Computed properties of Zn5SeTe4 (C2/m)

This crystal was derived from Pb5SeTe4 (C2/m; itself made from PbTe by substitution) by replacing Pb by Sn, then replacing Sn by Zn.

We optimised the atoms and lattice with plane-wave PBE in GPAW, keeping the symmetry. For comparison we relaxed it with the machine-learned potential PET-OMAD-S.

Computing times, on virtual CPUs of a shared server
Method | k-points | One run
PBE (GPAW) | 7×7×7 | 6 min on 8 CPUs
PET-OMAD-S | n/a | under 1 s on 1 CPU
One run is the wall time to compute the 10-atom cell from scratch, at fixed geometry with those k-points, plus any analysis of its bands, orbitals and charges, which differs between methods.

A machine-learned potential finds that this structure, once disturbed, distorts and gains at least 110 meV per atom. The density of states is a broadened average over interpolated bands, and can be 20% or more from the value at the Fermi level itself.

data_Zn5SeTe4
_symmetry_space_group_name_H-M 'C2/m'
_symmetry_Int_Tables_number 12
_cell_length_a 13.529
_cell_length_b 3.978
_cell_length_c 9.954
_cell_angle_alpha 90
_cell_angle_beta 119.84
_cell_angle_gamma 90
loop_
_atom_site_label
_atom_site_fract_x
_atom_site_fract_y
_atom_site_fract_z
Se1 0 0 0.5
Te1 0.2081 0 0.3051
Te2 0.407 0 0.1122
Zn1 0.5884 0 0.4104
Zn2 0 0 0
Zn3 0.189 0 0.778

Property | Method and value
Formation energy (eV/atom) | PBE gives −0.217, PET-OMAD-S gives −0.215
Volume per atom (Å³) | PBE gives 23.23, PET-OMAD-S gives 21.87
Bulk modulus (GPa) | PET-OMAD-S gives 59
Density of states at E_F (states/eV per atom) | PBE gives 0.34

It has no band gap in PBE, and the states at the Fermi level are mainly Te p.

A sample of this composition has been made, with a cell that fits F-43m (Suthagar et al., 2012).

At 0 K, PET-OMAD-S finds it unstable, with imaginary vibration in a supercell of 40 atoms (down to 27i cm⁻¹).